Crystal record: PtNi3Cu2Al4 (P3m1)

The starting structure is that of Al3Ni2 (P-3m1), with 1/4 of the Ni replaced by Pt and 1/3 of the Al replaced by Cu in one ordered arrangement.

The geometry is from PBEsol (VASP, 500 eV cutoff) under symmetry constraints. Values from the machine-learned potential PET-OMat-S follow a separate relaxation.

Computing times, on virtual CPUs of a shared server
Method | k-points | One run
PBEsol (VASP) | 10×10×4 | 2.8 min on 2 CPUs
SCAN (VASP) | 10×10×4 | 8.4 min on 4 CPUs
PET-OMat-S | n/a | under 1 s on 1 CPU
One run is the wall time to compute the 10-atom cell from scratch, at fixed geometry with those k-points, plus any analysis of its bands, orbitals and charges, which differs between methods.

The density of states is a broadened average over interpolated bands, and can be 20% or more from the value at the Fermi level itself. The properties listed below are for a state with no moment on Ni. The k-mesh alone can make changes of about 3% in the density of states, so its trend here is hardly resolved.

The crystal is trigonal (P3m1). Its primitive cell in POSCAR format:
PtNi3Cu2Al4
1.0
2.0022 0 3.4679
-4.0044 0 0
0 -9.8104 0
Al Ni Cu Pt
4 3 2 1
Direct
0.3333 0.6667 0.0455
0.6667 0.3333 0.3189
0.6667 0.3333 0.8156
0 0 0.6611
0.6667 0.3333 0.0739
0 0 0.4235
0.6667 0.3333 0.5674
0 0 0.1823
0.3333 0.6667 0.4926
0 0 0.9191

At 0 K, PET-OMat-S finds no imaginary vibration in a supercell of 40 atoms.

Formation energy (eV/atom): PBEsol gives −0.443, PET-OMat-S gives −0.447
Volume per atom (Å³): PBEsol gives 13.62, PET-OMat-S gives 14.01
Bulk modulus (GPa): PET-OMat-S gives 138
Density of states at E_F (states/eV per atom): PBEsol gives 0.51

It has no band gap in PBEsol. The force field EAM disagrees on the bulk modulus, giving 91 GPa.